Relaxed structures: LuNi2

A uniaxial stress strained LuNi2 along [001]. Positive strain is tensile. The atoms and the rest of the lattice relaxed, so that the only stress is the imposed one.

LuNi2 (Fd-3m), -1.6% uniaxial strain along [001], relaxed in PBE (GPAW):
{"group": "I4_1/amd", "origin": 2, "cell": {"a": 5.039, "c": 6.97}, "sites": [["Lu", "4a", 0, 0.25, 0.875], ["Ni", "8d", 0, 0, 0.5]]}

LuNi2 (Fd-3m), -0.8% uniaxial strain along [001], relaxed in PBE (GPAW):
{"group": "I4_1/amd", "origin": 2, "cell": {"a": 5.023, "c": 7.027}, "sites": [["Lu", "4a", 0, 0.25, 0.875], ["Ni", "8d", 0, 0, 0.5]]}

LuNi2 (Fd-3m), +0.8% uniaxial strain along [001], relaxed in PBE (GPAW):
{"group": "I4_1/amd", "origin": 2, "cell": {"a": 4.995, "c": 7.14}, "sites": [["Lu", "4a", 0, 0.25, 0.875], ["Ni", "8d", 0, 0, 0.5]]}

LuNi2 (Fd-3m), +1.6% uniaxial strain along [001], relaxed in PBE (GPAW):
{"group": "I4_1/amd", "origin": 2, "cell": {"a": 4.981, "c": 7.197}, "sites": [["Lu", "4a", 0, 0.25, 0.875], ["Ni", "8d", 0, 0, 0.5]]}

LuNi2 (Fd-3m), +1.6% uniaxial strain along [001], other dimensions held, relaxed in PBE (GPAW):
{"group": "I4_1/amd", "origin": 2, "cell": {"a": 5.009, "c": 7.197}, "sites": [["Lu", "4a", 0, 0.25, 0.875], ["Ni", "8d", 0, 0, 0.5]]}
